Relaxed structures: Se

In pure Se at 1.5 GPa, every Se atom was replaced by S or Te. Each began in the structure of Se, and the atoms and the lattice relaxed at 1.5 GPa within its symmetry.

Se (R-3), at 1.5 GPa, relaxed in HSE06+D3 (VASP):
{"group": "R-3", "cell": {"a": 11.07, "c": 4.395}, "sites": [["Se", "18f", 0.0424, 0.8364, 0.1224]]}

Se (R-3), at 1.5 GPa, relaxed in rev-vdW-DF2 (VASP):
{"group": "R-3", "cell": {"a": 10.832, "c": 4.284}, "sites": [["Se", "18f", 0.0386, 0.8238, 0.1392]]}

Se (R-3), at 1.5 GPa, relaxed in r2SCAN+D3(BJ) (VASP):
{"group": "R-3", "cell": {"a": 11.075, "c": 4.26}, "sites": [["Se", "18f", 0.0399, 0.8331, 0.1281]]}

Se (R-3), at 1.5 GPa, relaxed in r2SCAN+rVV10 (VASP):
{"group": "R-3", "cell": {"a": 11.078, "c": 4.259}, "sites": [["Se", "18f", 0.0399, 0.8328, 0.1287]]}

S (R-3), at 1.5 GPa, relaxed in HSE06+D3 (VASP):
{"group": "R-3", "cell": {"a": 10.568, "c": 4.16}, "sites": [["S", "18f", 0.0438, 0.8519, 0.1058]]}

S (R-3), at 1.5 GPa, relaxed in rev-vdW-DF2 (VASP):
{"group": "R-3", "cell": {"a": 10.43, "c": 3.973}, "sites": [["S", "18f", 0.0427, 0.8453, 0.1146]]}

S (R-3), at 1.5 GPa, relaxed in r2SCAN+D3(BJ) (VASP):
{"group": "R-3", "cell": {"a": 10.514, "c": 3.985}, "sites": [["S", "18f", 0.0428, 0.8487, 0.1107]]}

S (R-3), at 1.5 GPa, relaxed in r2SCAN+rVV10 (VASP):
{"group": "R-3", "cell": {"a": 10.52, "c": 3.983}, "sites": [["S", "18f", 0.0428, 0.8485, 0.1111]]}

Te (R-3), at 1.5 GPa, relaxed in HSE06+D3 (VASP):
{"group": "R-3", "cell": {"a": 12.129, "c": 4.582}, "sites": [["Te", "18f", 0.0385, 0.8211, 0.1513]]}

Te (R-3), at 1.5 GPa, relaxed in rev-vdW-DF2 (VASP):
{"group": "R-3", "cell": {"a": 12.158, "c": 4.54}, "sites": [["Te", "18f", 0.0353, 0.8148, 0.1683]]}

Te (R-3), at 1.5 GPa, relaxed in r2SCAN+D3(BJ) (VASP):
{"group": "R-3", "cell": {"a": 12.118, "c": 4.603}, "sites": [["Te", "18f", 0.0367, 0.8173, 0.1582]]}

Te (R-3), at 1.5 GPa, relaxed in r2SCAN+rVV10 (VASP):
{"group": "R-3", "cell": {"a": 12.144, "c": 4.61}, "sites": [["Te", "18f", 0.0366, 0.8172, 0.1583]]}
